Monoclinic Ba2WAgO6 from first principles

The starting structure is a calculated one from the Alexandria database (agm004934687).

VASP relaxed the cell in r2SCAN, with PBE PAW potentials (O, Ag, Ba_sv_GW, W_sv), a 520 eV cutoff, Gaussian smearing of 0.1 eV. A copy was also relaxed with the machine-learned potential PET-OMat-S.

Computing times, on virtual CPUs of a shared Intel Xeon server
Method | k-points | One run
r2SCAN (VASP) | 7×7×7 | not given
r2SCAN (GPAW) | 7×7×7 | 9.1 min on 8 CPUs
HSE06 (VASP) | 6×6×6 | not given
PET-OMat-S | n/a | under 1 s on 1 CPU
One run is the wall time to compute the 10-atom cell from scratch, at fixed geometry with those k-points, plus any analysis of its bands, orbitals and charges, which differs between methods. HSE06 (VASP) takes its exact exchange from every second k-point along each axis.

The density of states is a broadened average over interpolated bands, and can be 20% or more from the value at the Fermi level itself.

Monoclinic, C2/m (No. 12), with a = 10.541 Å, b = 5.739 Å, c = 5.782 Å, β = 123.0°
O 4i (0.2853, 0, 0.242), 8j (0.0234, 0.263, 0.289)
Ag 2a (0, 0, 0)
Ba 4i (0.2499, 0, 0.745)
W 2d (0, 1/2, 1/2)

Method | Formation energy (eV/atom) | Volume per atom (Å³) | Density of states at E_F (states/eV per atom)
r2SCAN | −2.383 | 14.66 | 0.23
PET-OMat-S | n/a | 15.40 | n/a

It has no band gap in r2SCAN, and the states at the Fermi level are mainly Ag d and O p. It has none in HSE06 either.

At 0 K, PET-OMat-S finds almost no stiffness against one strain.